Crystal record: Y2PdInSi4 (P4/mmm)

This crystal was derived from Y2PdCdSn4 (P4/mmm; itself made from YAgSn2 by substitution) by replacing Cd by In, then replacing Sn by Si.

PBEsol: plane-wave DFT (GPAW), gave the structure
PET-OMAD-S: machine-learned potential, relaxed for itself
PBE: plane-wave DFT (VASP), relaxed for itself

Computing times, on virtual CPUs of a shared server
Method | k-points | One run
PBEsol (GPAW) | 8×8×4 | 2.7 min on 2 CPUs
PBE (VASP) | 8×8×4 | not given
LAK (VASP) | 8×8×4 | not given
PET-OMAD-S | n/a | under 1 s on 1 CPU
One run is the wall time to compute the 8-atom cell from scratch, at fixed geometry with those k-points, plus any analysis of its bands, orbitals and charges, which differs between methods.

A machine-learned potential finds that this structure, once disturbed, distorts and gains at least 53 meV per atom. The density of states is a broadened average over interpolated bands, and can be 20% or more from the value at the Fermi level itself.

data_Y2PdInSi4
_symmetry_space_group_name_H-M 'P4/mmm'
_symmetry_Int_Tables_number 123
_cell_length_a 4.279
_cell_length_b 4.279
_cell_length_c 7.903
_cell_angle_alpha 90
_cell_angle_beta 90
_cell_angle_gamma 90
loop_
_atom_site_label
_atom_site_fract_x
_atom_site_fract_y
_atom_site_fract_z
Y1 0 0 0
Y2 0 0 0.5
Pd1 0.5 0.5 0
In1 0.5 0.5 0.5
Si1 0 0.5 0.2361

Formation energy (eV/atom): PBEsol gives −0.454, PET-OMAD-S gives −0.466, PBE gives −0.359
Volume per atom (Å³): PBEsol gives 18.09, PET-OMAD-S gives 18.15, PBE gives 18.84
Density of states at E_F (states/eV per atom): PBEsol gives 0.46, PBE gives 0.47
Highest phonon at Γ (cm⁻¹): PET-OMAD-S gives 301

It has no band gap in PBEsol.

At 0 K, local-orbital PBE in the program CP2K finds it unstable, with imaginary vibration at the zone centre (down to 81i cm⁻¹).